V3CrO8 (C2/m)

The starting structure is that of VO2 (P4_2/mnm), with 1/4 of the V replaced by Cr in one ordered arrangement.

How was it computed?
PBE: plane-wave DFT (VASP), gave the structure
PET-OMat-S: machine-learned potential, relaxed for itself

Computing times, on virtual CPUs of a shared server
Method | k-points | One run
PBE (VASP) | 7×7×8 | 2.8 min on 12 CPUs
PET-OMat-S | n/a | under 1 s on 1 CPU
One run is the wall time to compute the 12-atom cell from scratch, at fixed geometry with those k-points, plus any analysis of its bands, orbitals and charges, which differs between methods.

A machine-learned potential finds that this structure, once disturbed, distorts and gains at least 5 meV per atom. The last PBE run on this cell left a force of 0.07 eV/Å, so it isn't at rest in the electronic state that this run found. The density of states is a broadened average over interpolated bands, and can be 20% or more from the value at the Fermi level itself. PBE often misses the gap of magnetic compounds like this one. Bulk V3CrO8 was computed with parallel spins. At its relaxed geometry under PBE, one antiparallel start ends about 55 meV per magnetic atom higher, and no other order was tried.

Where are the atoms?
The crystal is monoclinic (C2/m). Its primitive cell in fractional coordinates:
a, b, c = 5.385, 5.385, 4.572 Å; α, β, γ = 89.72°, 89.72°, 64.07°
O 0.8473 0.8473 0.6997
O 0.6498 0.6498 0.3056
O 0.658 0.1426 0.1993
O 0.342 0.8574 0.8007
O 0.3502 0.3502 0.6944
O 0.1527 0.1527 0.3003
O 0.1426 0.658 0.1993
O 0.8574 0.342 0.8007
V 0 0 0
V 0.5 0 0.5
V 0 0.5 0.5
Cr 0.5 0.5 0

What does the calculation predict?
Property | PBE | PET-OMat-S
Formation energy (eV/atom) | −2.271 | n/a
Spin moment per atom (μB) | 0.42 | n/a
Volume per atom (Å³) | 9.94 | 10.29
Bulk modulus (GPa) | n/a | 207
Density of states within 0.4 eV of E_F (states/eV per atom) | 0.45 | n/a

It has no band gap in PBE, and the states at the Fermi level are mainly V d.

What is known of its stability?
At 0 K, PET-OMat-S finds no imaginary vibration at the zone centre.